MgCd3ZnTe5 (Cm)

The starting structure is that of CdTe (F-43m), with 1/5 of the Cd replaced by Mg and 1/5 of the Cd replaced by Zn in one ordered arrangement.

Method
Structure relaxed by r2SCAN in the program VASP. Relaxed separately: PBEsol (VASP) and the machine-learned potential SevenNet-l3i5.

Computing times, on virtual CPUs of a shared server
Method | k-points | One run
r2SCAN (VASP) | 6×6×6 | not given
r2SCAN (GPAW) | 6×6×6 | 18 min on 8 CPUs
PBEsol (VASP) | 6×6×6 | not given
SevenNet-l3i5 | n/a | under 1 s on 1 CPU
One run is the wall time to compute the 10-atom cell from scratch, at fixed geometry with those k-points, plus any analysis of its bands, orbitals and charges, which differs between methods.

Spin-orbit coupling is left out of the properties listed below, though the crystal holds Te.

Structure
The crystal is monoclinic (Cm). Its primitive cell in JSON:
{"lattice_angstrom": [[1.3147, -4.3596, 0.0], [-7.8914, -0.0018, -0.0018], [-1.3295, -2.779, -9.7378]], "species": ["Mg", "Zn", "Cd", "Cd", "Cd", "Te", "Te", "Te", "Te", "Te"], "fractional": [[0.1949, 0.7979, 0.4081], [0.3998, 0.5981, 0.7986], [0.9977, 0.9943, 0.9989], [0.801, 0.2048, 0.6028], [0.6065, 0.4053, 0.1923], [0.747, 0.7522, 0.2583], [0.5422, 0.9311, 0.8468], [0.353, 0.1525, 0.4466], [0.1618, 0.3579, 0.0343], [0.9463, 0.5558, 0.6633]]}

Stability
At 0 K, SevenNet-l3i5 finds no imaginary vibration in a supercell of 40 atoms.

Properties
Property | Method and value
Band gap (eV) | r2SCAN gives 1.55, PBEsol gives 1.01
Formation energy (eV/atom) | r2SCAN gives −0.656, PBEsol gives −0.464, SevenNet-l3i5 gives −0.552
Volume per atom (Å³) | r2SCAN gives 33.50, PBEsol gives 32.70, SevenNet-l3i5 gives 34.59
Bulk modulus (GPa) | SevenNet-l3i5 gives 36
Harmonic-mean electron mass (m_e) | r2SCAN gives 0.120, PBEsol gives 0.086

In r2SCAN the gap is direct; the valence edge is mainly Te p; the conduction edge is mainly Te s and Cd s.